Relaxed structures: Mg3CdN2I2

A uniaxial stress strained Mg3CdN2I2 along [010]. Positive strain is tensile. Indices refer to the conventional cell of the ordered crystal (Cmm2). The atoms and the rest of the lattice relaxed, so that the only stress is the imposed one.

Mg3CdN2I2 (Cmm2), +0.8% uniaxial strain along [010], relaxed in PBEsol (VASP):
{"group": "Cmm2", "cell": {"a": 7.449, "b": 7.677, "c": 6.187}, "sites": [["Cd", "2a", 0, 0, 0.8628], ["I", "4d", 0.2483, 0, 0.2625], ["Mg", "2b", 0, 0.5, 0.9033], ["Mg", "4c", 0.25, 0.25, 0.6083], ["N", "4e", 0, 0.2654, 0.7461]]}

Mg3CdN2I2 (Cmm2), +1.6% uniaxial strain along [010], relaxed in PBEsol (VASP):
{"group": "Cmm2", "cell": {"a": 7.454, "b": 7.738, "c": 6.158}, "sites": [["Cd", "2a", 0, 0, 0.8614], ["I", "4d", 0.2484, 0, 0.263], ["Mg", "2b", 0, 0.5, 0.9017], ["Mg", "4c", 0.25, 0.25, 0.6086], ["N", "4e", 0, 0.2649, 0.7468]]}

Mg3CdN2I2 (Cmm2), +2.4% uniaxial strain along [010], relaxed in PBEsol (VASP):
{"group": "Cmm2", "cell": {"a": 7.459, "b": 7.799, "c": 6.129}, "sites": [["Cd", "2a", 0, 0, 0.8601], ["I", "4d", 0.2484, 0, 0.2636], ["Mg", "2b", 0, 0.5, 0.9002], ["Mg", "4c", 0.25, 0.25, 0.6089], ["N", "4e", 0, 0.2645, 0.7474]]}

Mg3CdN2I2 (Cmm2), +2.4% uniaxial strain along [010], other dimensions held, relaxed in PBEsol (VASP):
{"group": "Cmm2", "cell": {"a": 7.445, "b": 7.799, "c": 6.216}, "sites": [["Cd", "2a", 0, 0, 0.8605], ["I", "4d", 0.2485, 0, 0.264], ["Mg", "2b", 0, 0.5, 0.9003], ["Mg", "4c", 0.25, 0.25, 0.608], ["N", "4e", 0, 0.2645, 0.7476]]}
